Computed properties of Ti3TaN (Pm-3m)

The starting structure is a calculated one from the Open Quantum Materials Database.

How was it computed?
The geometry is from r2SCAN (our DFT code, 500 eV cutoff) under symmetry constraints. Values from the hybrid HSE06 (our DFT code) follow a separate relaxation.

Computing times, on virtual CPUs of a shared AMD EPYC server
Method | k-points | One run
r2SCAN (our DFT code) | 9×9×9 | 18 s on 1 CPU
r2SCAN (VASP) | 9×9×9 | not given
r2SCAN+SOC (our DFT code) | 9×9×9 | 69 s on 1 CPU
HISS+SOC (our DFT code) | 7×7×7 | 74 s on 8 CPUs
HSE06 (our DFT code) | 7×7×7 | 32 s on 2 CPUs
PBEsol+DMFT (w2dynamics) | 16×16×16 | not given
One run is the wall time to compute the 5-atom cell from scratch, at fixed geometry with those k-points, plus any analysis of its bands, orbitals and charges, which differs between methods. DMFT's k-points and times are for primitive cells, which can have fewer atoms, and one run covers its bands and all the iterations of its loop.

The plasma energy is the unscreened one, from the bands' slopes on the Fermi surface, which was sampled on a fine grid of its own, and not on the k-mesh. It is not the plasmon's energy, which is shifted by transitions between bands. Among metals that have been measured, Drude fits to optical data mostly come within 10% of such values for simple and noble metals. They are up to about 40% lower for transition metals and their compounds, and lower still for strongly correlated ones. Spin-orbit coupling can matter with Ta: in tests on metals with 5d elements, it lowered the plasma energy by 5% typically and 17% at most. The product ρλ of resistivity and mean free path follows from the Fermi surface alone, which was sampled on a fine grid of its own, and not on the k-mesh. It assumes one mean free path λ for all electrons, and gives neither ρ nor λ by itself. The smaller it is, the less resistivity a thin film's or wire's surfaces add. As a guide to real films it is rough: among metals that have been measured, fits to resistivity against thickness match it for some, and are larger for most, at times tenfold. Spin-orbit coupling can matter with Ta: in tests on W and Pt, it raised ρλ by 10 to 25%. HSE06 tends to make a metal's bands too wide and its moments too large, so a GGA is often nearer to measurement.

Where are the atoms?
The crystal is cubic (Pm-3m). Its primitive cell in JSON:
{"lattice_angstrom": [[4.1627, 0.0, 0.0], [0.0, 4.1627, 0.0], [0.0, 0.0, 4.1627]], "species": ["N", "Ti", "Ti", "Ti", "Ta"], "fractional": [[0.5, 0.5, 0.5], [0.0, 0.5, 0.5], [0.5, 0.0, 0.5], [0.5, 0.5, 0.0], [0.0, 0.0, 0.0]]}

What does the calculation predict?
Property | r2SCAN | HSE06
Formation energy (eV/atom) | −0.809 | −0.801
Volume per atom (Å³) | 14.43 | 14.33
Drude plasma energy (mean over directions), in eV | 4.38 | n/a
Resistivity times mean free path, ρλ (mean over directions), in 10⁻¹⁶ Ω m² | 11.9 | n/a

It has no band gap in r2SCAN, and the states at the Fermi level are mainly Ti d and Ta d. It has none in HISS+SOC or HSE06 either. Dynamical mean-field theory (PBEsol+DMFT in w2dynamics; U = 4.6 eV and J = 0.57 eV on Ti d; a static U of 6 eV on N p) describes the paramagnet at 600 K. Such results depend on U and J, and some true Mott insulators stay metals. The paramagnet is a Fermi liquid. It has a mass enhancement of 1.1 and no large unscreened d moment.

What is known of its stability?
At 0 K, PBEsol in our DFT code finds no imaginary vibration in a supercell of 135 atoms.